Relaxed structures: Mg2Cd2SeTe3

In Mg2Cd2SeTe3, every Mg atom was replaced by Be or Zn. Each began in the structure of Mg2Cd2SeTe3, and the atoms and the lattice relaxed within its symmetry.

Mg2Cd2SeTe3 (Amm2), relaxed in LDA (SIESTA):
{"group": "Amm2", "cell": {"a": 4.476, "b": 8.93, "c": 12.549}, "sites": [["Cd", "4e", 0.5, 0.2404, 0.7542], ["Mg", "2a", 0, 0, 0.5024], ["Mg", "2a", 0, 0, 0.9867], ["Se", "2b", 0.5, 0, 0.8782], ["Te", "2b", 0.5, 0, 0.377], ["Te", "4d", 0, 0.2459, 0.1236]]}

Zn2Cd2SeTe3 (Amm2), relaxed in LDA (SIESTA):
{"group": "Amm2", "cell": {"a": 4.325, "b": 8.698, "c": 12.308}, "sites": [["Cd", "4e", 0.5, 0.2383, 0.7549], ["Se", "2b", 0.5, 0, 0.8864], ["Te", "2b", 0.5, 0, 0.382], ["Te", "4d", 0, 0.2487, 0.1151], ["Zn", "2a", 0, 0, 0.5002], ["Zn", "2a", 0, 0, 0.9913]]}
